Relaxed structures: BaSrF4

One point defect at a time was put into BaSrF4: F vacancy (next to 1 Ba and 2 Sr); F vacancy (next to 3 Ba and 1 Sr); Sr vacancy. The perfect cell has 24 atoms. Its lattice was held, and the atoms relaxed.

A neutral F vacancy (next to 1 Ba and 2 Sr) in BaSrF4 (Pmn21), 24-atom cell, spin-polarized, relaxed in PBE (GPAW):
23
Lattice="-4.018 6.6309 0 -4.018 -6.6309 0 4.018 0 7.7614" pbc="T T T"
F -6.027 -2.422 0.588
F -2.009 -2.386 0.586
Sr -6.027 0.039 0.753
Sr -2.009 0.064 0.79
F -4.06 -4.877 1.314
F -3.976 1.754 1.314
F -4.019 -1.56 2.707
F 0.001 -1.56 2.707
Ba -2.009 -3.365 2.984
Ba -2.009 3.257 3.015
F -2.009 -6.054 3.229
F -2.009 0.54 3.322
F -4.028 2.42 4.464
F 0.01 2.42 4.464
Sr -4.08 -0.024 4.654
Sr 0.062 -0.024 4.654
F -2.009 4.885 5.175
F 2.009 1.518 6.541
F -2.009 1.574 6.596
Ba 0.009 -3.28 6.9
Ba -0.009 3.351 6.9
F -0.003 -0.566 7.147
F 0.003 6.065 7.147

A neutral F vacancy (next to 3 Ba and 1 Sr) in BaSrF4 (Pmn21), 24-atom cell, spin-polarized, relaxed in PBE (GPAW):
23
Lattice="-4.018 6.6309 0 -4.018 -6.6309 0 4.018 0 7.7614" pbc="T T T"
F -6.026 -2.409 0.583
F -2.01 -2.409 0.583
Sr -6.017 0.055 0.781
Sr -2.019 0.055 0.781
F -4.018 -4.85 1.311
F -4.018 1.73 1.294
F 0 -1.558 2.721
F -4.018 -1.521 2.656
Ba -2.016 -3.367 3.009
Ba -2.002 3.264 3.009
F -2.036 -6.047 3.294
F -1.982 0.584 3.294
F -4.018 2.4 4.462
Sr -4.018 -0.065 4.645
Sr 0 -0.079 4.679
F -2.018 -1.769 5.184
F -2 4.862 5.184
F -1.978 1.563 6.568
F 1.978 1.563 6.568
Ba 0 -3.277 6.886
Ba 0 3.376 6.872
F 0 -0.586 7.153
F 0 6.089 7.151

A neutral Sr vacancy in BaSrF4 (Pmn21), 24-atom cell, spin-polarized, relaxed in PBE (GPAW):
23
Lattice="-4.018 6.6309 0 -4.018 -6.6309 0 4.018 0 7.7614" pbc="T T T"
F -2.009 -2.328 0.469
F -6.027 -2.49 0.565
Sr -6.027 0.059 0.891
F -3.719 -4.597 1.367
F -4.317 2.034 1.367
F -4.258 -1.632 2.839
F 0.24 -1.632 2.839
Ba -2.009 -3.154 2.929
Ba -2.009 2.954 2.863
F -2.009 -5.981 3.284
F -2.009 0.419 3.589
F -4.035 2.435 4.433
F 0.017 2.435 4.433
Sr -4.137 -0.018 4.71
Sr 0.119 -0.019 4.71
F -2.009 4.771 5.217
F -2.009 -1.904 5.286
F 2.009 1.401 6.125
F -2.009 1.571 6.591
Ba 0.012 -3.247 6.864
Ba -0.012 3.383 6.864
F -3.823 -0.578 7.065
F -0.195 -0.578 7.065
